Relaxed structures: Ba2SbVO6

One point defect at a time was put into Ba2SbVO6: Ba interstitial; H interstitial; Cu interstitial. The perfect cell has 30 atoms. Its lattice was held, and the atoms relaxed.

A neutral H interstitial in Ba2SbVO6 (P4/mmm), 30-atom cell, spin-polarized, relaxed in PBE:
31
Lattice="0 0 -5.7725 -8.2862 0 0 0 8.6587 -2.8862" pbc="T T T"
O -8.2 4.388 -7.181
O -8.094 7.202 -7.236
O -4.105 7.215 -7.218
H -3.206 7.476 -6.911
O -2.318 8.507 -5.867
Ba -5.978 0.034 -5.755
Sb -8.152 2.94 -5.761
O -6.095 2.976 -5.781
V -4.034 2.985 -5.796
O -1.953 2.903 -5.743
Ba -2.02 5.711 -5.69
Ba -5.947 5.811 -5.749
O -8.126 1.539 -4.364
O -4.099 1.506 -4.269
O -4.001 4.347 -4.347
O -8.202 4.354 -4.297
O -8.173 7.18 -4.284
O -4.057 7.149 -4.169
V -4.026 5.739 -2.957
Sb -8.125 0.033 -2.89
Ba -6.016 3.003 -2.879
Ba -2.054 2.961 -2.887
O -6.081 5.748 -2.855
Sb -8.161 5.805 -2.857
O -6.019 0.007 -2.809
V -4.11 0.319 -2.835
O -1.965 5.826 -2.813
O -4.004 4.371 -1.47
O -4.037 1.528 -1.408
O -8.19 1.574 -1.415
Ba -2.034 0.085 -0.106

A neutral Cu interstitial in Ba2SbVO6 (P4/mmm), 30-atom cell, spin-polarized, relaxed in PBE:
31
Lattice="0 0 -5.7725 -8.2862 0 0 0 8.6587 -2.8862" pbc="T T T"
O -4.221 4.381 -7.156
O -8.054 7.262 -7.192
O -4.517 7.262 -7.192
Cu -2.584 7.262 -7.192
O -0.034 4.437 -7.092
Sb -8.273 2.933 -5.749
O -6.23 2.933 -5.749
V -4.21 2.933 -5.749
O -2.168 2.933 -5.749
Ba -6.111 5.802 -5.703
Ba -2.182 5.526 -5.371
O -0.034 1.429 -4.407
O -4.221 1.484 -4.342
O -4.186 4.334 -4.251
O -4.192 7.262 -4.306
O -0.085 7.262 -4.306
O -0.089 4.27 -4.213
O -2.186 0.014 -3.03
Sb -8.272 0.036 -2.92
V -4.282 0.093 -2.892
Ba -6.133 2.933 -2.863
Ba -2.27 2.933 -2.863
O -6.225 5.718 -2.948
O -6.225 0.147 -2.778
Sb -8.272 5.829 -2.806
V -4.282 5.773 -2.834
O -2.186 5.852 -2.696
O -4.186 1.531 -1.475
O -0.089 1.595 -1.513
Ba -2.182 0.339 -0.355
Ba -6.111 0.063 -0.023
